Relaxed structures: Li8TeS3

In Li8TeS3, one Te atom in 4 was replaced by As or Br. All runs used one cell of 48 atoms, in which the atoms and the lattice relaxed.

Li8TeS3 (Pm-3m), relaxed in r2SCAN (VASP):
{"group": "Pm-3m", "cell": {"a": 5.897}, "sites": [["Li", "8g", 0.2614, 0.2614, 0.2614], ["S", "3c", 0, 0.5, 0.5], ["Te", "1a", 0, 0, 0]]}

Li8TeS3 (Pm-3m), relaxed in PBEsol (GPAW):
{"group": "Pm-3m", "cell": {"a": 5.896}, "sites": [["Li", "8g", 0.2611, 0.2611, 0.2611], ["S", "3c", 0, 0.5, 0.5], ["Te", "1a", 0, 0, 0]]}

Li8TeS3 (Pm-3m), relaxed in WC (ABINIT):
{"group": "Pm-3m", "cell": {"a": 5.884}, "sites": [["Li", "8g", 0.2612, 0.2612, 0.2612], ["S", "3c", 0, 0.5, 0.5], ["Te", "1a", 0, 0, 0]]}

As substituting for Te in Li8TeS3 (Pm-3m), 1 in 4, spin-polarized, relaxed in r2SCAN (VASP) (doubtful):
{"group": "Im-3m", "cell": {"a": 11.743}, "sites": [["As", "2a", 0, 0, 0], ["Li", "16f", 0.1258, 0.1258, 0.1258], ["Li", "48k", 0.131, 0.131, 0.3681], ["S", "24h", 0, 0.2488, 0.2488], ["Te", "6b", 0, 0, 0.5]]}

As substituting for Te in Li8TeS3 (Pm-3m), 1 in 4, spin-polarized, relaxed in PBEsol (GPAW):
{"group": "Im-3m", "cell": {"a": 11.742}, "sites": [["As", "2a", 0, 0, 0], ["Li", "16f", 0.126, 0.126, 0.126], ["Li", "48k", 0.1307, 0.1307, 0.368], ["S", "24h", 0, 0.2491, 0.2491], ["Te", "6b", 0, 0, 0.5]]}

Br substituting for Te in Li8TeS3 (Pm-3m), 1 in 4, relaxed in r2SCAN (VASP):
{"group": "Im-3m", "cell": {"a": 11.743}, "sites": [["Br", "2a", 0, 0, 0], ["Li", "16f", 0.1341, 0.1341, 0.1341], ["Li", "48k", 0.1314, 0.3682, 0.3682], ["S", "24h", 0, 0.2475, 0.2475], ["Te", "6b", 0, 0, 0.5]]}

Br substituting for Te in Li8TeS3 (Pm-3m), 1 in 4, relaxed in PBEsol (GPAW):
{"group": "Im-3m", "cell": {"a": 11.748}, "sites": [["Br", "2a", 0, 0, 0], ["Li", "16f", 0.1341, 0.1341, 0.1341], ["Li", "48k", 0.1314, 0.3679, 0.3679], ["S", "24h", 0, 0.2476, 0.2476], ["Te", "6b", 0, 0, 0.5]]}

Br substituting for Te in Li8TeS3 (Pm-3m), 1 in 4, relaxed in WC (ABINIT):
{"group": "Im-3m", "cell": {"a": 11.719}, "sites": [["Br", "2a", 0, 0, 0], ["Li", "16f", 0.134, 0.134, 0.134], ["Li", "48k", 0.1315, 0.368, 0.368], ["S", "24h", 0, 0.2474, 0.2474], ["Te", "6b", 0, 0, 0.5]]}
